Sc2YInAl2N6 (P1)

Sc2YInAl2N6 was modelled from ScInAlN3 (Cc; itself made from In2AlN3 by substitution) by replacing 50% of the In by Y in an ordered pattern.

How was it computed?
PBE: plane-wave DFT, gave the structure
HSE06: hybrid DFT, at the PBE geometry
PET-OMAD-S: machine-learned potential, relaxed for itself

Computing times, on virtual CPUs of a shared Intel Xeon (Granite Rapids) server
Method | k-points | One run
PBE | 5×5×5 | 2.8 min on 1 CPU
r2SCAN | 5×5×5 | 2.1 min on 1 CPU
HSE06 | 3×3×3 | 7.7 min on 1 CPU
PET-OMAD-S | n/a | under 1 s on 1 CPU
One run is the wall time to compute the 12-atom cell from scratch, at fixed geometry with those k-points, plus any analysis of its bands, orbitals and charges, which differs between methods.

The HSE06 k-mesh misses a band edge, which was reached by a step of 0.11 eV along the PBE bands.

Where are the atoms?
data_Sc2YInAl2N6
_symmetry_space_group_name_H-M 'P1'
_symmetry_Int_Tables_number 1
_cell_length_a 5.203
_cell_length_b 6.028
_cell_length_c 6.053
_cell_angle_alpha 60.17
_cell_angle_beta 89.82
_cell_angle_gamma 89.98
loop_
_atom_site_label
_atom_site_fract_x
_atom_site_fract_y
_atom_site_fract_z
N1 0.0825 0.968 0.6843
N2 0.1181 0.6794 0.2964
N3 0.6161 0.02 0.2942
N4 0.6008 0.3531 0.6908
N5 0.15 0.3616 0.0053
N6 0.6491 0.6193 0.0263
Al1 0.5167 0.3386 0.0046
Al2 0.0111 0.6542 0.0053
Sc1 0.5259 0.6639 0.3287
Sc2 0.0236 0.0111 0.3148
Y1 0.5364 0.9872 0.6786
In1 0.0256 0.3436 0.6706

What does the calculation predict?
Property | PBE | HSE06 | PET-OMAD-S
Band gap (eV) | 2.43 | 3.54 | n/a
Formation energy (eV/atom) | −1.213 | n/a | −1.351
Volume per atom (Å³) | 13.72 | n/a | 13.35
Bulk modulus (GPa) | 142 | n/a | 146

In PBE the gap is indirect; the valence edge is mainly N p.

What is known of its stability?
At 0 K, PBE finds no imaginary vibration at the zone centre. Its PBE energy of mixing from ScInAlN3 and ScYAlN3 in the Cc structure is +5 meV/atom.